Orthorhombic SrCoNi4As3 from first principles

The starting structure is that of SrNi5As3 (Cmcm), with the Ni on one of its sites replaced by Co.

Method
VASP relaxed the atoms and the lattice in PBE, with PBE PAW potentials (Co, Ni_pv, As, Sr_sv), a 520 eV cutoff, Gaussian smearing of 0.1 eV and 8×8×2 k-points along the computed cell's own vectors. The spins are collinear and spin–orbit coupling is left out, so no moment has an orbital part. An atom's moment is the part within a sphere round it, so the atoms' moments needn't add up to the cell's.

Computing times, on virtual CPUs of a shared server
Method | k-points | Work | Runs | Total CPU time
PBE (VASP) | 8×8×2 | 1 cell of 18 atoms, relaxed | 4 | 10 h
A total includes any relaxation, mostly from another method's geometry, and further runs for band edges, spin states, other properties or references, whose cells and meshes can differ.

The PBE formation energy is against the pure elements, each relaxed by the same method, and has no fitted corrections. In a test on known compounds, such values lay typically 0.05 eV per atom from measured enthalpies, and over 0.18 in one case of ten. It doesn't show whether the crystal is stable against other compounds.

Structure
The crystal is orthorhombic (Cmcm). Its 18-atom cell in JSON:
{"lattice_angstrom": [[1.8651, -6.0911, 0.0], [1.8651, 6.0911, 0.0], [0.0, 0.0, 12.0097]], "species": ["Co", "Co", "Ni", "Ni", "Ni", "Ni", "Ni", "Ni", "Ni", "Ni", "As", "As", "As", "As", "As", "As", "Sr", "Sr"], "fractional": [[0.0, 0.0, 0.5], [0.0, 0.0, 0.0], [0.1945, 0.8055, 0.4319], [0.8055, 0.1945, 0.9319], [0.5483, 0.4517, 0.1451], [0.4517, 0.5483, 0.8549], [0.4517, 0.5483, 0.6451], [0.1945, 0.8055, 0.0681], [0.8055, 0.1945, 0.5681], [0.5483, 0.4517, 0.3549], [0.6191, 0.3809, 0.9597], [0.1125, 0.8875, 0.25], [0.6191, 0.3809, 0.5403], [0.3809, 0.6191, 0.4597], [0.8875, 0.1125, 0.75], [0.3809, 0.6191, 0.0403], [0.1634, 0.8366, 0.75], [0.8366, 0.1634, 0.25]]}

Spin moments in μB, in the same order of atoms:
PBE: 0.00 0.00 0.00 0.00 0.00 0.00 0.00 0.00 0.00 0.00 0.00 0.00 0.00 0.00 0.00 0.00 0.00 0.00

Results
Property | Method and value
Net spin moment of the 18-atom cell | PBE gives 0.00 μB
Formation energy | PBE gives −0.488 eV/atom
Volume | PBE gives 15.16 Å³ per atom

In PBE the state given has no atom with a moment of 0.1 μB or more, and no gap or one of under 0.1 eV. Its spins started with sizes of 2.5 μB on Co and 1.5 μB on Ni. The crystal was first relaxed from a start with parallel spins, and two other patterns of signs were then tried at that geometry. Both ended with much the same moments as the first. An order that wasn't tried may lie lower. The relaxation kept the symmetry of the atoms and their starting spins. Any distortions of under 0.02 Å were then averaged out.